Relaxed structures: Sc3InO6

In Sc3InO6, every In atom was replaced by Al or Ga. Each began in the structure of Sc3InO6, and the atoms and the lattice relaxed within its symmetry.

Sc3InO6 (P-3m1), relaxed in PBEsol:
{"group": "P-3m1", "cell": {"a": 3.412, "c": 12.291}, "sites": [["In", "1b", 0, 0, 0.5], ["O", "2c", 0, 0, 0.2425], ["O", "2d", "1/3", "2/3", 0.0757], ["O", "2d", "1/3", "2/3", 0.4159], ["Sc", "1a", 0, 0, 0], ["Sc", "2d", "1/3", "2/3", 0.244]]}

Sc3InO6 (P-3m1), relaxed in r2SCAN:
{"group": "P-3m1", "cell": {"a": 3.422, "c": 12.344}, "sites": [["In", "1b", 0, 0, 0.5], ["O", "2c", 0, 0, 0.2437], ["O", "2d", "1/3", "2/3", 0.0764], ["O", "2d", "1/3", "2/3", 0.4167], ["Sc", "1a", 0, 0, 0], ["Sc", "2d", "1/3", "2/3", 0.245]]}

Sc3AlO6 (P-3m1), unstable to distortion according to a learned potential, relaxed in PBEsol:
{"group": "P-3m1", "cell": {"a": 3.324, "c": 12.107}, "sites": [["Al", "1b", 0, 0, 0.5], ["O", "2c", 0, 0, 0.2537], ["O", "2d", "1/3", "2/3", 0.0807], ["O", "2d", "1/3", "2/3", 0.4292], ["Sc", "1a", 0, 0, 0], ["Sc", "2d", "1/3", "2/3", 0.2541]]}

Sc3AlO6 (P-3m1), unstable to distortion according to a learned potential, relaxed in r2SCAN:
{"group": "P-3m1", "cell": {"a": 3.329, "c": 12.182}, "sites": [["Al", "1b", 0, 0, 0.5], ["O", "2c", 0, 0, 0.254], ["O", "2d", "1/3", "2/3", 0.0812], ["O", "2d", "1/3", "2/3", 0.4294], ["Sc", "1a", 0, 0, 0], ["Sc", "2d", "1/3", "2/3", 0.2544]]}

Sc3GaO6 (P-3m1), relaxed in HSE06:
{"group": "P-3m1", "cell": {"a": 3.348, "c": 12.229}, "sites": [["Ga", "1b", 0, 0, 0.5], ["O", "2c", 0, 0, 0.2509], ["O", "2d", "1/3", "2/3", 0.0799], ["O", "2d", "1/3", "2/3", 0.4261], ["Sc", "1a", 0, 0, 0], ["Sc", "2d", "1/3", "2/3", 0.2517]]}

Sc3GaO6 (P-3m1), relaxed in PBEsol:
{"group": "P-3m1", "cell": {"a": 3.346, "c": 12.179}, "sites": [["Ga", "1b", 0, 0, 0.5], ["O", "2c", 0, 0, 0.25], ["O", "2d", "1/3", "2/3", 0.0793], ["O", "2d", "1/3", "2/3", 0.4256], ["Sc", "1a", 0, 0, 0], ["Sc", "2d", "1/3", "2/3", 0.2509]]}

Sc3GaO6 (P-3m1), relaxed in r2SCAN:
{"group": "P-3m1", "cell": {"a": 3.352, "c": 12.241}, "sites": [["Ga", "1b", 0, 0, 0.5], ["O", "2c", 0, 0, 0.2508], ["O", "2d", "1/3", "2/3", 0.0799], ["O", "2d", "1/3", "2/3", 0.4261], ["Sc", "1a", 0, 0, 0], ["Sc", "2d", "1/3", "2/3", 0.2516]]}

Sc3GaO6 (P-3m1), held on the lattice of Sc3InO6, relaxed in HSE06:
{"group": "P-3m1", "cell": {"a": 3.417, "c": 12.335}, "sites": [["Ga", "1b", 0, 0, 0.5], ["O", "2c", 0, 0, 0.2501], ["O", "2d", "1/3", "2/3", 0.0792], ["O", "2d", "1/3", "2/3", 0.4262], ["Sc", "1a", 0, 0, 0], ["Sc", "2d", "1/3", "2/3", 0.2511]]}

Sc3GaO6 (P-3m1), held on the lattice of Sc3InO6, relaxed in PBEsol:
{"group": "P-3m1", "cell": {"a": 3.412, "c": 12.291}, "sites": [["Ga", "1b", 0, 0, 0.5], ["O", "2c", 0, 0, 0.249], ["O", "2d", "1/3", "2/3", 0.0785], ["O", "2d", "1/3", "2/3", 0.4255], ["Sc", "1a", 0, 0, 0], ["Sc", "2d", "1/3", "2/3", 0.2502]]}

Sc3GaO6 (P-3m1), held on the lattice of Sc3InO6, relaxed in r2SCAN:
{"group": "P-3m1", "cell": {"a": 3.422, "c": 12.344}, "sites": [["Ga", "1b", 0, 0, 0.5], ["O", "2c", 0, 0, 0.25], ["O", "2d", "1/3", "2/3", 0.0791], ["O", "2d", "1/3", "2/3", 0.4261], ["Sc", "1a", 0, 0, 0], ["Sc", "2d", "1/3", "2/3", 0.251]]}
